Computed properties of Pu2Pt2Ge (P4/mbm)

This crystal was derived from Pu2Pt2Sn (P4/mbm) by replacing Sn by Ge.

Method
Our DFT code relaxed the cell in PBEsol, with our DFT code's soft PAW datasets, plane waves to 420 eV, Gaussian smearing of 0.1 eV. That geometry also served for the hybrid HISS (our DFT code).

Computing times, on virtual CPUs of a shared AMD EPYC server
Method | k-points | One run
PBEsol (our DFT code) | 4×4×9 | 1.9 min on 2 CPUs
r2SCAN (our DFT code) | 4×4×9 | 92 s on 4 CPUs
r2SCAN-L (VASP) | 4×4×9 | not given
HISS (our DFT code) | 4×4×9 | 6.6 min on 16 CPUs
HSE06 (our DFT code) | 4×4×9 | 8.7 min on 16 CPUs
One run is the wall time to compute the 10-atom cell from scratch, at fixed geometry with those k-points, plus any analysis of its bands, orbitals and charges, which differs between methods.

In compounds of U, Np and Pu the orbital moment opposes the spin and is usually the larger, so a spin moment doesn't compare with a measured moment. Several 5f metals to which DFT gives moments, such as δ-Pu and UAl2, really have no magnetic order. Spin-orbit coupling is strong in a 5f shell, and a method leaves it out unless its name or settings say otherwise. Energies that count from Pu use its fcc form with parallel spins, and not the stable α phase. PBEsol: Without a Hubbard U, the 5f levels lie too near the Fermi level, and PBEsol's volumes for magnetic 5f compounds are typically 4 to 5% below the measured ones. HISS: A partly filled 5f shell can settle in one of several states, which need not be the lowest, nor the same in every cell. HISS tends to make a metal's bands too wide and its moments too large, so a GGA is often nearer to measurement. HISS is a doubly range-separated hybrid on PBE, with exact exchange only at middle range. Bulk Pu2Pt2Ge was computed with parallel spins. At its relaxed geometry under PBEsol, the lower of two antiparallel starts ends about 35 meV per magnetic atom lower, so the moment, gap and stability given are not the ground state's.

Structure
The crystal is tetragonal (P4/mbm). Its primitive cell in fractional coordinates:
a, b, c = 7.3, 7.3, 3.835 Å; α, β, γ = 90°, 90°, 90°
Ge 0.5 0.5 0
Ge 0 0 0
Pt 0.1318 0.6318 0
Pt 0.6318 0.8682 0
Pt 0.8682 0.3682 0
Pt 0.3682 0.1318 0
Pu 0.3245 0.8245 0.5
Pu 0.8245 0.6755 0.5
Pu 0.1755 0.3245 0.5
Pu 0.6755 0.1755 0.5

Properties
Method | Formation energy (eV/atom) | Spin moment per atom (μB) | Volume per atom (Å³) | Bulk modulus (GPa)
PBEsol | −0.791 | 2.02 | 20.44 | 121
HISS | n/a | 2.04 | n/a | n/a

It has no band gap in PBEsol, and the states at the Fermi level are mainly Pu f. It has none in HISS either.

Stability
At 0 K, PBEsol finds no imaginary vibration at the zone centre.